Relaxed structures: Ga3Al4As2Sb5

In Ga3Al4As2Sb5, one Al atom in 8 (site 3 of 4) was replaced by Ge, In or Sn. All runs used one cell of 28 atoms, in which the atoms and the lattice relaxed.

Ga3Al4As2Sb5 (P1), relaxed in r2SCAN (VASP):
28
Lattice="-7.0619 2.133 -0.0068 -0.0001 8.5318 -0.0003 1.2719 4.2663 -12.694" pbc="T T T"
Al 1.184 8.533 -12.68
Al 1.184 12.799 -12.68
As 0.633 6.4 -11.448
As 0.633 10.666 -11.448
Ga -1.79 6.399 -10.908
Ga -1.79 10.665 -10.908
Sb -2.544 4.266 -9.552
Sb -2.544 8.532 -9.552
Ga -5.189 8.532 -9.304
Ga -5.189 12.798 -9.305
Sb -5.795 6.4 -7.862
Sb -5.795 10.666 -7.862
Al -1.303 4.266 -7.199
Al -1.304 8.532 -7.2
Sb -1.932 6.399 -5.757
Sb -1.932 10.665 -5.758
Al -4.57 6.399 -5.494
Al -4.57 10.665 -5.494
Sb -5.184 4.267 -4.05
Sb -5.185 8.533 -4.05
Ga -0.693 2.131 -3.401
Ga -0.693 6.396 -3.401
As -1.281 4.264 -2.164
As -1.281 8.53 -2.165
Al -3.727 4.266 -1.814
Al -3.727 8.532 -1.814
Sb -4.489 2.133 -0.442
Sb -4.489 6.399 -0.442

Ga3Al4As2Sb5 (P1), relaxed in PBEsol (VASP):
28
Lattice="-7.0445 2.1291 -0.0084 -0.0003 8.5153 -0.0003 1.2657 4.2581 -12.6604" pbc="T T T"
Al 1.179 8.516 -12.645
Al 1.179 12.774 -12.645
As 0.627 6.388 -11.417
As 0.627 10.645 -11.418
Ga -1.787 6.386 -10.875
Ga -1.787 10.643 -10.875
Sb -2.542 8.515 -9.528
Sb -2.542 12.773 -9.528
Ga -5.178 8.516 -9.284
Ga -5.178 12.774 -9.284
Sb -5.783 6.388 -7.852
Sb -5.783 10.646 -7.852
Al -1.303 4.258 -7.177
Al -1.303 8.515 -7.177
Sb -1.926 6.387 -5.735
Sb -1.927 10.644 -5.735
Al -4.563 6.388 -5.486
Al -4.563 10.646 -5.486
Sb -5.177 4.26 -4.042
Sb -5.177 8.517 -4.042
Ga -0.692 2.128 -3.389
Ga -0.692 6.385 -3.389
As -1.274 4.257 -2.165
As -1.274 8.515 -2.165
Al -3.72 4.257 -1.812
Al -3.72 8.515 -1.812
Sb -4.477 2.129 -0.436
Sb -4.477 6.386 -0.437

Ge substituting for Al (site 3 of 4) in Ga3Al4As2Sb5 (P1), 1 in 8, relaxed in r2SCAN (VASP):
28
Lattice="-7.0859 2.153 -0.0025 -0.0106 8.577 0.0132 1.2721 4.2672 -12.678" pbc="T T T"
Al 1.162 8.566 -12.658
Al 1.155 12.846 -12.64
As 0.637 6.417 -11.433
As 0.634 10.703 -11.42
Ga -1.785 6.418 -10.883
Ga -1.791 10.712 -10.876
Sb -2.559 8.563 -9.54
Sb -2.565 12.852 -9.531
Ga -5.208 8.572 -9.28
Ga -5.215 12.859 -9.261
Sb -5.813 6.431 -7.841
Sb -5.82 10.708 -7.831
Al -1.304 4.28 -7.192
Al -1.31 8.573 -7.183
Sb -1.933 6.426 -5.756
Sb -1.944 10.713 -5.746
Al -4.572 6.423 -5.477
Al -4.581 10.725 -5.468
Sb -5.221 4.284 -4.051
Sb -5.236 8.571 -4.05
Ga -0.716 2.148 -3.389
Ga -0.731 6.421 -3.373
As -1.285 4.284 -2.163
As -1.276 8.57 -2.161
Al -3.73 4.29 -1.851
Ge -3.779 8.581 -1.773
Sb -4.523 2.202 -0.422
Sb -4.52 6.379 -0.417

Ge substituting for Al (site 3 of 4) in Ga3Al4As2Sb5 (P1), 1 in 8, relaxed in PBEsol (VASP):
28
Lattice="-7.0758 2.1506 -0.0039 -0.0163 8.5485 0.0235 1.2599 4.2368 -12.6556" pbc="T T T"
Al 1.151 8.526 -12.627
Al 1.136 12.789 -12.604
As 0.629 6.383 -11.407
As 0.622 10.653 -11.384
Ga -1.79 6.383 -10.861
Ga -1.798 10.671 -10.845
Sb -2.569 8.521 -9.527
Sb -2.578 12.798 -9.501
Ga -5.207 8.538 -9.263
Ga -5.217 12.81 -9.236
Sb -5.807 6.402 -7.831
Sb -5.821 10.664 -7.817
Al -1.305 4.261 -7.177
Al -1.319 8.538 -7.17
Sb -1.933 6.398 -5.736
Sb -1.952 10.668 -5.723
Al -4.572 6.397 -5.469
Al -4.588 10.69 -5.456
Sb -5.226 4.266 -4.039
Sb -5.238 8.539 -4.038
Ga -0.722 2.138 -3.386
Ga -0.734 6.398 -3.362
As -1.281 4.263 -2.157
As -1.294 8.54 -2.148
Al -3.729 4.278 -1.847
Ge -3.789 8.555 -1.77
Sb -4.517 2.185 -0.417
Sb -4.514 6.367 -0.406

In substituting for Al (site 3 of 4) in Ga3Al4As2Sb5 (P1), 1 in 8, relaxed in r2SCAN (VASP):
28
Lattice="-7.0974 2.141 -0.0061 0.0004 8.5653 0.0001 1.2796 4.2826 -12.742" pbc="T T T"
Al 1.194 4.296 -12.708
Al 1.166 8.552 -12.714
As 0.613 6.425 -11.468
As 0.625 10.706 -11.503
Ga -1.801 6.434 -10.899
Ga -1.798 10.692 -10.923
Sb -2.568 12.841 -9.585
Sb -2.559 8.57 -9.543
Ga -5.225 12.843 -9.363
Ga -5.218 8.569 -9.328
Sb -5.838 6.41 -7.918
Sb -5.828 10.721 -7.901
Al -1.312 4.277 -7.232
Al -1.299 8.571 -7.203
Sb -1.945 6.42 -5.791
Sb -1.934 10.711 -5.769
Al -4.585 6.401 -5.565
Al -4.585 10.73 -5.539
Sb -5.258 8.555 -4.196
Sb -5.185 4.295 -4.068
Ga -0.663 2.155 -3.423
Ga -0.69 6.408 -3.439
As -1.28 4.282 -2.171
As -1.156 8.565 -2.198
Al -3.738 4.283 -1.816
In -3.762 8.565 -1.835
Sb -4.527 2.224 -0.363
Sb -4.549 6.342 -0.376

In substituting for Al (site 3 of 4) in Ga3Al4As2Sb5 (P1), 1 in 8, relaxed in PBEsol (VASP):
28
Lattice="-7.077 2.1366 -0.0074 0.0001 8.5467 0.0001 1.2734 4.2732 -12.7065" pbc="T T T"
Al 1.188 4.287 -12.672
Al 1.162 8.533 -12.679
As 0.619 10.683 -11.473
As 0.609 6.411 -11.435
Ga -1.795 6.421 -10.863
Ga -1.794 10.671 -10.888
Sb -2.566 12.814 -9.558
Sb -2.554 8.552 -9.517
Ga -5.203 8.55 -9.307
Ga -5.212 12.816 -9.343
Sb -5.823 6.397 -7.907
Sb -5.811 10.698 -7.89
Al -1.312 4.267 -7.207
Al -1.297 8.552 -7.179
Sb -1.938 6.406 -5.767
Sb -1.927 10.687 -5.745
Al -4.576 6.386 -5.557
Al -4.575 10.709 -5.529
Sb -5.247 8.537 -4.185
Sb -5.175 4.286 -4.058
Ga -0.661 2.148 -3.411
Ga -0.69 6.395 -3.425
As -1.271 4.272 -2.172
As -1.158 8.546 -2.196
Al -3.727 4.273 -1.814
In -3.756 8.547 -1.831
Sb -4.511 2.217 -0.359
Sb -4.533 6.329 -0.372

Sn substituting for Al (site 3 of 4) in Ga3Al4As2Sb5 (P1), 1 in 8, relaxed in r2SCAN (VASP):
28
Lattice="-7.0918 2.1705 -0.0094 -0.0063 8.6613 0.0043 1.2672 4.3233 -12.7092" pbc="T T T"
Al 1.125 8.647 -12.682
Al 1.144 12.997 -12.658
As 0.626 10.819 -11.468
As 0.617 6.494 -11.446
Ga -1.795 6.496 -10.86
Ga -1.792 10.809 -10.876
Sb -2.571 12.978 -9.565
Sb -2.564 8.658 -9.533
Ga -5.223 8.668 -9.298
Ga -5.229 12.99 -9.317
Sb -5.826 6.491 -7.896
Sb -5.829 10.836 -7.88
Al -1.309 4.322 -7.212
Al -1.307 8.665 -7.18
Sb -1.93 6.487 -5.787
Sb -1.931 10.83 -5.765
Al -4.571 6.468 -5.54
Al -4.575 10.862 -5.523
Sb -5.293 8.659 -4.207
Sb -5.208 4.34 -4.079
Ga -0.7 2.194 -3.387
Ga -0.75 6.466 -3.382
As -1.276 4.323 -2.179
As -1.151 8.664 -2.21
Al -3.723 4.334 -1.868
Sn -3.783 8.663 -1.808
Sb -4.539 2.304 -0.364
Sb -4.552 6.362 -0.368

Sn substituting for Al (site 3 of 4) in Ga3Al4As2Sb5 (P1), 1 in 8, relaxed in PBEsol (VASP):
28
Lattice="-7.0727 2.1684 -0.0124 -0.0087 8.6447 0.0081 1.2552 4.309 -12.6685" pbc="T T T"
Al 1.114 8.629 -12.636
Al 1.129 12.966 -12.612
As 0.61 6.477 -11.411
As 0.615 10.794 -11.426
Ga -1.795 6.48 -10.822
Ga -1.794 10.789 -10.833
Sb -2.564 8.638 -9.504
Sb -2.577 12.95 -9.529
Ga -5.211 8.648 -9.277
Ga -5.223 12.962 -9.286
Sb -5.813 6.477 -7.883
Sb -5.818 10.809 -7.866
Al -1.308 4.311 -7.186
Al -1.309 8.645 -7.152
Sb -1.923 6.47 -5.758
Sb -1.929 10.807 -5.737
Al -4.564 6.454 -5.528
Al -4.572 10.842 -5.51
Sb -5.289 8.642 -4.195
Sb -5.209 4.33 -4.072
Ga -0.706 2.189 -3.372
Ga -0.751 6.451 -3.363
As -1.27 4.313 -2.176
As -1.154 8.646 -2.206
Al -3.717 4.326 -1.87
Sn -3.781 8.647 -1.802
Sb -4.525 2.299 -0.36
Sb -4.538 6.35 -0.36
